Relaxed structures: Cd4HgS4Se

One point defect at a time was put into Cd4HgS4Se: S vacancy (site 1 of 4); S vacancy (site 2 of 4). The perfect cell has 30 atoms. Its lattice was held, and the atoms relaxed.

Cd4HgS4Se (Cm), relaxed in HSE06 (our DFT code):
{"group": "Cm", "cell": {"a": 7.28, "b": 4.203, "c": 17.331, "beta": 98.05}, "sites": [["Cd", "2a", 0.099, 0.5, 0.7971], ["Cd", "2a", 0.2002, 0, 0.6009], ["Cd", "2a", 0.4021, 0, 0.2061], ["Cd", "2a", 0.4977, 0.5, 0.9931], ["Hg", "2a", 0.3009, 0.5, 0.4028], ["S", "2a", 0.0494, 0.5, 0.6484], ["S", "2a", 0.1507, 0, 0.4522], ["S", "2a", 0.2512, 0.5, 0.2534], ["S", "2a", 0.4483, 0.5, 0.8449], ["Se", "2a", 0.3503, 0, 0.0511]]}

Cd4HgS4Se (Cm), relaxed in PBEsol (our DFT code):
{"group": "Cm", "cell": {"a": 7.209, "b": 4.162, "c": 17.156, "beta": 98.05}, "sites": [["Cd", "2a", 0.0991, 0.5, 0.7971], ["Cd", "2a", 0.2003, 0, 0.6012], ["Cd", "2a", 0.4022, 0, 0.2061], ["Cd", "2a", 0.4975, 0.5, 0.9927], ["Hg", "2a", 0.3009, 0.5, 0.4029], ["S", "2a", 0.0494, 0.5, 0.6484], ["S", "2a", 0.1508, 0, 0.4526], ["S", "2a", 0.2512, 0.5, 0.2531], ["S", "2a", 0.4482, 0.5, 0.8446], ["Se", "2a", 0.3503, 0, 0.0512]]}

Cd4HgS4Se (Cm), relaxed in r2SCAN (our DFT code):
{"group": "Cm", "cell": {"a": 7.274, "b": 4.2, "c": 17.308, "beta": 98.05}, "sites": [["Cd", "2a", 0.0024, 0, 0.007], ["Cd", "2a", 0.0979, 0.5, 0.794], ["Cd", "2a", 0.2997, 0.5, 0.3988], ["Cd", "2a", 0.4009, 0, 0.2028], ["Hg", "2a", 0.1991, 0, 0.5972], ["S", "2a", 0.0517, 0, 0.1553], ["S", "2a", 0.2489, 0, 0.7471], ["S", "2a", 0.3491, 0.5, 0.5474], ["S", "2a", 0.4506, 0, 0.3515], ["Se", "2a", 0.1497, 0.5, 0.9489]]}

Cd4HgS4Se (Cm), relaxed in SG4 (VASP):
{"group": "Cm", "cell": {"a": 7.22, "b": 4.168, "c": 17.184, "beta": 98.05}, "sites": [["Cd", "2a", 0.0025, 0, 0.0073], ["Cd", "2a", 0.0977, 0.5, 0.7937], ["Cd", "2a", 0.2997, 0.5, 0.3989], ["Cd", "2a", 0.401, 0, 0.2029], ["Hg", "2a", 0.1991, 0, 0.597], ["S", "2a", 0.0518, 0, 0.1555], ["S", "2a", 0.2487, 0, 0.7467], ["S", "2a", 0.3492, 0.5, 0.5475], ["S", "2a", 0.4506, 0, 0.3516], ["Se", "2a", 0.1496, 0.5, 0.9487]]}

Cd4HgS4Se (Cm), relaxed in LDA (CP2K):
{"group": "Cm", "cell": {"a": 7.172, "b": 4.141, "c": 17.057, "beta": 98.06}, "sites": [["Cd", "2a", 0.0023, 0, 0.0066], ["Cd", "2a", 0.0978, 0.5, 0.794], ["Cd", "2a", 0.2998, 0.5, 0.3993], ["Cd", "2a", 0.4009, 0, 0.2028], ["Hg", "2a", 0.1991, 0, 0.597], ["S", "2a", 0.0517, 0, 0.1551], ["S", "2a", 0.2486, 0, 0.7466], ["S", "2a", 0.3494, 0.5, 0.5481], ["S", "2a", 0.4507, 0, 0.3517], ["Se", "2a", 0.1497, 0.5, 0.9487]]}

A neutral S vacancy (site 1 of 4) in Cd4HgS4Se (Cm), 30-atom cell, relaxed in HSE06 (our DFT code):
29
Lattice="0 -7.2801 0 -6.3048 -3.6401 0 2.1016 -1.2134 -17.1605" pbc="T T T"
Se -3.947 -9.694 -16.426
Se -1.985 -6.295 -16.426
Se 0.028 -2.443 -16.34
Cd -4.1 -9.715 -13.736
Cd -2.043 -6.152 -13.736
Cd 0.037 -2.448 -13.673
S -4.16 -7.305 -12.825
S 0.088 -7.291 -12.849
S -2.048 -3.711 -12.849
Hg 0.025 -7.26 -10.278
Hg -2.107 -3.672 -10.278
Hg -4.222 -7.269 -10.243
S -2.1 -8.494 -9.412
S -0.01 -4.859 -9.319
S -4.203 -4.842 -9.319
Cd -2.203 -8.435 -6.874
Cd -0.087 -4.88 -6.737
Cd -4.223 -4.765 -6.737
S -0.064 -2.39 -6.021
S -4.246 -9.615 -5.844
S -2.203 -6.076 -5.844
Cd -0.438 -2.174 -3.568
Cd -4.164 -9.336 -3.231
Cd -2.403 -6.286 -3.231
S -0.005 -7.176 -2.622
S -2.194 -3.688 -2.622
Cd -3.998 -7.399 -0.741
Cd -6.191 -3.711 -0.046
Cd -1.983 -3.703 -0.046

A neutral S vacancy (site 1 of 4) in Cd4HgS4Se (Cm), 30-atom cell, relaxed in PBEsol (our DFT code):
29
Lattice="0 -7.2087 0 -6.243 -3.6044 0 2.081 -1.2015 -16.9866" pbc="T T T"
Se -3.878 -9.592 -16.279
Se -1.956 -6.263 -16.279
Se 0.016 -2.412 -16.186
Cd -4.049 -9.618 -13.61
Cd -2.019 -6.102 -13.61
Cd 0.04 -2.426 -13.541
S -4.116 -7.235 -12.699
S 0.098 -7.219 -12.73
S -2.023 -3.684 -12.73
Hg 0.025 -7.188 -10.176
Hg -2.087 -3.636 -10.176
Hg -4.19 -7.193 -10.131
S -2.08 -8.411 -9.314
S -4.162 -4.79 -9.209
S -0.014 -4.813 -9.209
Cd -2.183 -8.351 -6.797
Cd -0.095 -4.838 -6.649
Cd -4.181 -4.708 -6.649
S -0.064 -2.366 -5.965
S -4.206 -9.512 -5.761
S -2.189 -6.019 -5.761
Cd -0.454 -2.141 -3.528
Cd -4.118 -9.21 -3.174
Cd -2.407 -6.246 -3.174
S -0.005 -7.087 -2.595
S -2.189 -3.661 -2.595
Cd -3.95 -7.331 -0.797
Cd -6.121 -3.681 -0.047
Cd -1.954 -3.671 -0.047

A neutral S vacancy (site 1 of 4) in Cd4HgS4Se (Cm), 30-atom cell, relaxed in r2SCAN (our DFT code):
29
Lattice="0 -7.2741 0 -6.2995 -3.637 0 2.0998 -1.2123 -17.1372" pbc="T T T"
Se -3.926 -9.684 -16.418
Se -1.976 -6.306 -16.418
Se 0.024 -2.438 -16.329
Cd -4.086 -9.706 -13.73
Cd -2.037 -6.156 -13.73
Cd 0.043 -2.45 -13.664
S -4.151 -7.302 -12.813
S 0.099 -7.286 -12.847
S -2.04 -3.717 -12.847
Hg 0.026 -7.249 -10.272
Hg -2.108 -3.672 -10.272
Hg -4.228 -7.257 -10.221
S -2.098 -8.488 -9.397
S -0.015 -4.857 -9.288
S -4.201 -4.833 -9.288
Cd -2.203 -8.427 -6.862
Cd -0.094 -4.883 -6.707
Cd -4.218 -4.751 -6.707
S -0.064 -2.388 -6.013
S -4.242 -9.599 -5.814
S -2.207 -6.075 -5.814
Cd -0.45 -2.165 -3.56
Cd -4.159 -9.29 -3.202
Cd -2.433 -6.301 -3.202
S -0.005 -7.157 -2.622
S -2.204 -3.691 -2.622
Cd -3.991 -7.395 -0.785
Cd -6.179 -3.713 -0.049
Cd -1.973 -3.704 -0.049

A neutral S vacancy (site 1 of 4) in Cd4HgS4Se (Cm), 30-atom cell, relaxed in SG4 (VASP):
29
Lattice="0 -7.2199 0 -6.2526 -3.6099 0 2.0842 -1.2033 -17.015" pbc="T T T"
Se -3.883 -9.607 -16.304
Se -1.958 -6.273 -16.304
Se 0.021 -2.419 -16.212
Cd -4.054 -9.633 -13.631
Cd -2.022 -6.112 -13.631
Cd 0.041 -2.43 -13.561
S 0.1 -7.23 -12.75
S -2.025 -3.691 -12.75
S -4.121 -7.247 -12.717
Hg 0.028 -7.198 -10.192
Hg -2.089 -3.645 -10.192
Hg -4.196 -7.204 -10.144
S -2.081 -8.425 -9.334
S -4.168 -4.798 -9.223
S -0.013 -4.821 -9.223
Cd -2.188 -8.364 -6.813
Cd -0.097 -4.846 -6.658
Cd -4.188 -4.713 -6.658
S -0.066 -2.368 -5.976
S -4.211 -9.525 -5.77
S -2.194 -6.03 -5.77
Cd -0.477 -2.131 -3.541
Cd -4.116 -9.213 -3.179
Cd -2.416 -6.268 -3.179
S -0.001 -7.089 -2.605
S -2.198 -3.675 -2.605
Cd -3.952 -7.345 -0.785
Cd -6.129 -3.686 -0.056
Cd -1.956 -3.679 -0.056

A neutral S vacancy (site 1 of 4) in Cd4HgS4Se (Cm), 30-atom cell, relaxed in LDA (CP2K):
29
Lattice="0 -7.1719 0 -6.211 -3.5859 0 2.0703 -1.1953 -16.8886" pbc="T T T"
Se -3.862 -9.537 -16.189
Se -1.953 -6.23 -16.189
Se -0.003 -2.389 -16.104
Cd -4.026 -9.565 -13.537
Cd -2.011 -6.074 -13.537
Cd 0.036 -2.411 -13.475
S 0.099 -7.18 -12.657
S -2.014 -3.667 -12.657
S -4.1 -7.195 -12.621
Hg -4.17 -7.155 -10.068
Hg 0.028 -7.151 -10.119
Hg -2.075 -3.62 -10.119
S -2.067 -8.369 -9.275
S -4.14 -4.765 -9.161
S -0.014 -4.79 -9.161
Cd -2.168 -8.311 -6.765
Cd -0.091 -4.817 -6.608
Cd -4.155 -4.685 -6.608
S -0.059 -2.356 -5.928
S -4.179 -9.463 -5.72
S -2.176 -5.994 -5.72
Cd -0.396 -2.162 -3.487
Cd -4.096 -9.145 -3.144
Cd -2.409 -6.224 -3.144
S -0.004 -7.047 -2.578
S -2.181 -3.644 -2.578
Cd -3.946 -7.284 -0.812
Cd -6.099 -3.66 -0.039
Cd -1.95 -3.646 -0.039

A neutral S vacancy (site 2 of 4) in Cd4HgS4Se (Cm), 30-atom cell, relaxed in HSE06 (our DFT code):
29
Lattice="0 -7.2801 0 -6.3048 -3.6401 0 2.1016 -1.2134 -17.1605" pbc="T T T"
Se -4.096 -9.722 -16.318
Se -2.043 -6.101 -16.292
Se 0.067 -2.512 -16.318
Cd -4.18 -9.688 -13.64
Cd -2.133 -6.049 -13.609
Cd -0.004 -2.456 -13.64
S -0.005 -7.277 -12.832
S -4.218 -7.286 -12.726
S -2.104 -3.624 -12.726
Hg -0.123 -7.209 -10.305
Hg -4.307 -7.328 -10.125
Hg -2.112 -3.526 -10.125
S -4.27 -4.815 -9.423
S -2.145 -8.39 -9.209
S -0.111 -4.867 -9.209
Cd -4.668 -4.585 -6.983
Cd -2.057 -8.074 -6.588
Cd -0.341 -5.102 -6.588
S -4.21 -9.591 -6.027
S -0.104 -2.478 -6.027
Cd -1.899 -6.184 -3.993
Cd -4.079 -9.785 -3.468
Cd 0.13 -2.495 -3.468
S -3.99 -7.301 -2.785
S -1.977 -3.814 -2.785
S 0.089 -7.331 -2.707
Cd -4.077 -7.294 -0.217
Cd -6.256 -3.668 -0.154
Cd -2.026 -3.742 -0.217

A neutral S vacancy (site 2 of 4) in Cd4HgS4Se (Cm), 30-atom cell, relaxed in PBEsol (our DFT code):
29
Lattice="0 -7.2087 0 -6.243 -3.6044 0 2.081 -1.2015 -16.9866" pbc="T T T"
Se -4.042 -9.624 -16.16
Se 0.07 -2.501 -16.16
Se -2.022 -6.041 -16.126
Cd -4.133 -9.593 -13.505
Cd -2.116 -5.987 -13.464
Cd -0.002 -2.438 -13.505
S -0.002 -7.208 -12.713
S -4.177 -7.218 -12.586
S -2.08 -3.587 -12.586
Hg -0.122 -7.138 -10.203
Hg -4.279 -7.266 -10
Hg -2.09 -3.474 -10
S -4.229 -4.767 -9.33
S -2.124 -8.294 -9.082
S -0.122 -4.827 -9.082
Cd -4.651 -4.524 -6.912
Cd -2.029 -7.952 -6.488
Cd -0.371 -5.08 -6.488
S -4.172 -9.474 -5.97
S -0.125 -2.463 -5.97
Cd -1.871 -6.129 -4.003
Cd -4.03 -9.695 -3.437
Cd 0.138 -2.475 -3.437
S -3.928 -7.226 -2.777
S -1.949 -3.798 -2.777
S 0.085 -7.258 -2.693
Cd -4.023 -7.218 -0.235
Cd -2.003 -3.72 -0.235
Cd -6.195 -3.632 -0.164

A neutral S vacancy (site 2 of 4) in Cd4HgS4Se (Cm), 30-atom cell, relaxed in r2SCAN (our DFT code):
29
Lattice="0 -7.2741 0 -6.2995 -3.637 0 2.0998 -1.2123 -17.1372" pbc="T T T"
Se -4.081 -9.714 -16.302
Se -2.039 -6.097 -16.27
Se 0.073 -2.52 -16.302
Cd -4.164 -9.68 -13.626
Cd -2.135 -6.041 -13.587
Cd 0.001 -2.465 -13.626
S 0 -7.274 -12.836
S -4.211 -7.286 -12.7
S -2.096 -3.622 -12.7
Hg -0.131 -7.198 -10.313
Hg -4.321 -7.336 -10.087
Hg -2.107 -3.501 -10.087
S -4.269 -4.809 -9.414
S -2.141 -8.367 -9.164
S -0.124 -4.874 -9.164
Cd -4.688 -4.568 -6.98
Cd -2.056 -8.028 -6.545
Cd -0.375 -5.117 -6.545
S -4.212 -9.569 -6.021
S -0.119 -2.479 -6.021
Cd -1.892 -6.182 -4.037
Cd -4.068 -9.783 -3.463
Cd 0.139 -2.497 -3.463
S -3.968 -7.293 -2.794
S -1.968 -3.829 -2.794
S 0.086 -7.324 -2.714
Cd -4.062 -7.286 -0.229
Cd -2.02 -3.75 -0.229
Cd -6.249 -3.666 -0.163

A neutral S vacancy (site 2 of 4) in Cd4HgS4Se (Cm), 30-atom cell, relaxed in SG4 (VASP):
29
Lattice="0 -7.2199 0 -6.2526 -3.6099 0 2.0842 -1.2033 -17.015" pbc="T T T"
Se -4.044 -9.64 -16.186
Se 0.074 -2.508 -16.186
Se -2.021 -6.053 -16.15
Cd -4.142 -9.604 -13.525
Cd -2.124 -5.994 -13.483
Cd -0.006 -2.44 -13.525
S -0.005 -7.217 -12.734
S -4.187 -7.227 -12.603
S -2.087 -3.59 -12.603
Hg -0.118 -7.151 -10.22
Hg -4.287 -7.28 -10.013
Hg -2.091 -3.477 -10.013
S -4.235 -4.775 -9.347
S -2.126 -8.305 -9.098
S -0.123 -4.836 -9.098
Cd -4.68 -4.518 -6.929
Cd -2.03 -7.96 -6.5
Cd -0.374 -5.092 -6.5
S -4.179 -9.481 -5.984
S -0.131 -2.471 -5.984
Cd -1.87 -6.14 -4.001
Cd -4.034 -9.711 -3.447
Cd 0.141 -2.481 -3.447
S -3.931 -7.239 -2.785
S -1.949 -3.806 -2.785
S 0.091 -7.272 -2.698
Cd -4.024 -7.231 -0.238
Cd -2.002 -3.729 -0.238
Cd -6.2 -3.641 -0.165

A neutral S vacancy (site 2 of 4) in Cd4HgS4Se (Cm), 30-atom cell, relaxed in LDA (CP2K):
29
Lattice="0 -7.1719 0 -6.211 -3.5859 0 2.0703 -1.1953 -16.8886" pbc="T T T"
Se -4.019 -9.573 -16.068
Se 0.07 -2.491 -16.068
Se -2.017 -6.008 -16.031
Cd -4.111 -9.544 -13.431
Cd -2.104 -5.957 -13.384
Cd -0.001 -2.426 -13.431
S 0 -7.172 -12.632
S -4.156 -7.183 -12.504
S -2.068 -3.567 -12.504
Hg -0.118 -7.104 -10.133
Hg -4.254 -7.233 -9.936
Hg -2.074 -3.457 -9.936
S -4.203 -4.745 -9.287
S -2.111 -8.251 -9.028
S -0.121 -4.804 -9.028
Cd -4.585 -4.524 -6.864
Cd -2.022 -7.885 -6.445
Cd -0.394 -5.064 -6.445
S -4.159 -9.416 -5.944
S -0.136 -2.448 -5.944
Cd -1.868 -6.094 -4.007
Cd -4.011 -9.648 -3.421
Cd 0.139 -2.46 -3.421
S -3.902 -7.186 -2.766
S -1.939 -3.786 -2.766
S 0.071 -7.213 -2.684
Cd -3.998 -7.178 -0.228
Cd -1.994 -3.706 -0.228
Cd -6.168 -3.611 -0.161
